ZnSbS (Pnma)

ZnSbS was built from ZnBiS (Pnma; itself made from CuAsS by substitution) by replacing Bi by Sb.

r2SCAN: meta-GGA DFT (VASP), gave the structure
PBEsol: plane-wave DFT (VASP), relaxed for itself
PET-OMat-S: machine-learned potential, relaxed for itself

Computing times, on virtual CPUs of a shared Intel Xeon server
Method | k-points | One run
r2SCAN (VASP) | 2×7×5 | not given
r2SCAN (GPAW) | 2×7×5 | 45 min on 8 CPUs
PBEsol (VASP) | 2×7×5 | not given
LAK (VASP) | 2×7×5 | not given
HSEsol (VASP) | 1×4×3 | not given
PET-OMat-S | n/a | under 1 s on 1 CPU
One run is the wall time to compute the 12-atom cell from scratch, at fixed geometry with those k-points, plus any analysis of its bands, orbitals and charges, which differs between methods.

A machine-learned potential finds that this structure, once disturbed, distorts and gains at least 58 meV per atom. The formation energy's elemental references include the S8 molecule.

The crystal is orthorhombic (Pnma). Its primitive cell in extended XYZ format, in Å:
12
Lattice="13.4013 0 0 0 3.9277 0 0 0 5.9385" pbc="T T T"
S 10.792 2.946 5.563
S 4.091 2.946 3.345
S 2.609 0.982 0.376
S 9.31 0.982 2.593
Zn 4.08 0.982 2.129
Zn 2.621 2.946 5.098
Zn 9.322 2.946 3.81
Zn 10.78 0.982 0.841
Sb 0.064 2.946 3.926
Sb 6.637 0.982 0.956
Sb 6.765 2.946 4.982
Sb 13.337 0.982 2.013

Zn has 3 S at 2.29 to 2.31 and 1 Sb at 2.81 Å.

Property | Method and value
Formation energy (eV/atom) | r2SCAN gives −0.359, PBEsol gives −0.247, PET-OMat-S gives −0.270
Volume per atom (Å³) | r2SCAN gives 26.05, PBEsol gives 25.01, PET-OMat-S gives 26.20
Bulk modulus (GPa) | PET-OMat-S gives 31

It has no band gap in r2SCAN.

At 0 K, PET-OMat-S finds it unstable, with imaginary vibration at the zone centre (down to 46i cm⁻¹).